Monoclinic InSb3SSe5 from first principles

InSb3SSe5 was modelled from InSb3STe5 (Cm; itself made from Sb2Te3 by substitution) by replacing Te by Se.

How was it computed?
The geometry is from r2SCAN+D3(BJ) (our DFT code, 500 eV cutoff) under symmetry constraints. Single-point runs followed with G0W0@HSE06 (VASP). Values from rVV10 (our DFT code) follow a separate relaxation.

Computing times, on virtual CPUs of a shared Intel Xeon server
Method | k-points | One run
r2SCAN+D3(BJ) (our DFT code) | 5×3×5 | 2.8 min on 2 CPUs
rVV10 (our DFT code) | 5×3×5 | 3.4 min on 1 CPU
r2SCAN+D3(BJ)-ATM (our DFT code) | 5×3×5 | 2.8 min on 1 CPU
r2SCAN-L (VASP) | 5×3×5 | not given
HISS+SOC (our DFT code) | 3×2×3 | 9.5 min on 6 CPUs
HSE06+D3(BJ) (VASP) | 3×2×3 | not given
G0W0@HSE06 (VASP) | 2×2×2 | not given
evGW@r2SCAN (VASP) | 2×2×2 | not given
One run is the wall time to compute the 10-atom cell from scratch, at fixed geometry with those k-points, plus any analysis of its bands, orbitals and charges, which differs between methods.

The G0W0@HSE06 gap is rough, as its basis and k-mesh aren't fully converged. Spin-orbit coupling is left out of the properties listed below, though the crystal holds Sb. The formation energy's elemental references include the S8 molecule.

Where are the atoms?
The crystal is monoclinic (Cm). Its primitive cell in extended XYZ format, in Å:
10
Lattice="0 3.9694 0 -0.79 0 6.9333 9.6048 -1.9847 -0.0144" pbc="T T T"
S 8.74 1.985 6.719
In 7.229 0 5.58
Sb 1.14 0 4.919
Sb 1.769 1.985 1.379
Sb 7.453 1.985 2.091
Se 5.867 1.985 4.237
Se 2.658 1.985 6.231
Se 6.184 0 0.692
Se 3.077 0 2.657
Se 9.167 0 3.543

What is known of its stability?
At 0 K, r2SCAN+D3(BJ) finds no imaginary vibration at the zone centre.

What does the calculation predict?
Property | r2SCAN+D3(BJ) | G0W0@HSE06 | rVV10
Band gap (eV) | 0.69 | 0.95 | 0.25
Formation energy (eV/atom) | −0.393 | n/a | −0.334
Volume per atom (Å³) | 26.43 | n/a | 27.37
Harmonic-mean electron mass (m_e) | 0.275 | n/a | n/a

In r2SCAN+D3(BJ) the gap is indirect; the valence edge is mainly Se p. evGW@r2SCAN tends to overestimate gaps. The self-consistent evGW@r2SCAN in the program VASP gives a band gap of 0.85 eV. The machine-learned potential PET-OMAD-S+D3(BJ) disagrees on the volume per atom, giving 24.00 Å³.